Relaxed structures: WCo2Ni

The outermost plane of Co on both faces of a (100) film of WCo2Ni was replaced by Fe, Ir or Pt. The film has 20 atoms in its cell. They relaxed, at the in-plane lattice that an earlier step gave it.

A (100) film of WCo2Ni, about 9 Å thick ({110} on the underlying tetragonal axes), relaxed in PBEsol:
20
Lattice="6.9878 0 0 0 3.6008 0 0 0 20.2019" pbc="T T F"
Ni 0 1.8 6.527
Co 1.825 0 6.58
Co 5.163 0 6.58
W 3.494 1.8 6.576
W 0 0 8.268
Ni 3.494 0 8.307
Co 1.78 1.8 8.305
Co 5.207 1.8 8.305
Co 1.728 0 10.101
Co 5.26 0 10.101
Ni 0 1.8 10.101
W 3.494 1.8 10.101
W 0 0 11.934
Ni 3.494 0 11.895
Co 1.78 1.8 11.897
Co 5.207 1.8 11.897
Co 1.825 0 13.622
Co 5.163 0 13.622
W 3.494 1.8 13.626
Ni 0 1.8 13.675

A (100) film of WCo2Ni, about 9 Å thick ({110} on the underlying tetragonal axes), with Fe for the outermost Co, spin-polarized, relaxed in PBEsol:
20
Lattice="6.9878 0 0 0 3.6008 0 0 0 20.1479" pbc="T T F"
Fe 1.784 0 6.516
Fe 5.204 0 6.516
Ni 0 1.8 6.507
W 3.494 1.8 6.472
W 0 0 8.276
Ni 3.494 0 8.255
Co 1.787 1.8 8.265
Co 5.2 1.8 8.265
Co 1.74 0 10.074
Co 5.248 0 10.074
Ni 0 1.8 10.074
W 3.494 1.8 10.074
W 0 0 11.872
Ni 3.494 0 11.893
Co 1.787 1.8 11.883
Co 5.2 1.8 11.883
Fe 1.784 0 13.632
Fe 5.204 0 13.632
Ni 0 1.8 13.641
W 3.494 1.8 13.676

A (100) film of WCo2Ni, about 9 Å thick ({110} on the underlying tetragonal axes), with Ir for the outermost Co, relaxed in PBEsol:
20
Lattice="6.9878 0 0 0 3.6008 0 0 0 20.1479" pbc="T T F"
Ir 1.713 0 6.378
Ir 5.275 0 6.378
Ni 0 1.8 6.399
W 3.494 1.8 6.475
Ni 3.494 0 8.22
W 0 0 8.315
Co 1.77 1.8 8.271
Co 5.217 1.8 8.271
Co 1.768 0 10.074
Co 5.22 0 10.074
Ni 0 1.8 10.074
W 3.494 1.8 10.074
W 0 0 11.833
Ni 3.494 0 11.928
Co 1.77 1.8 11.877
Co 5.217 1.8 11.877
Ni 0 1.8 13.749
W 3.494 1.8 13.673
Ir 1.713 0 13.77
Ir 5.275 0 13.77

A (100) film of WCo2Ni, about 9 Å thick ({110} on the underlying tetragonal axes), with Pt for the outermost Co, relaxed in PBEsol:
20
Lattice="6.9878 0 0 0 3.6008 0 0 0 20.1479" pbc="T T F"
Pt 1.74 0 6.284
Pt 5.248 0 6.284
Ni 0 1.8 6.466
W 3.494 1.8 6.515
Ni 3.494 0 8.241
W 0 0 8.281
Co 1.776 1.8 8.288
Co 5.211 1.8 8.288
Co 1.745 0 10.074
Co 5.243 0 10.074
Ni 0 1.8 10.074
W 3.494 1.8 10.074
W 0 0 11.867
Ni 3.494 0 11.907
Co 1.776 1.8 11.86
Co 5.211 1.8 11.86
W 3.494 1.8 13.633
Ni 0 1.8 13.682
Pt 1.74 0 13.863
Pt 5.248 0 13.863
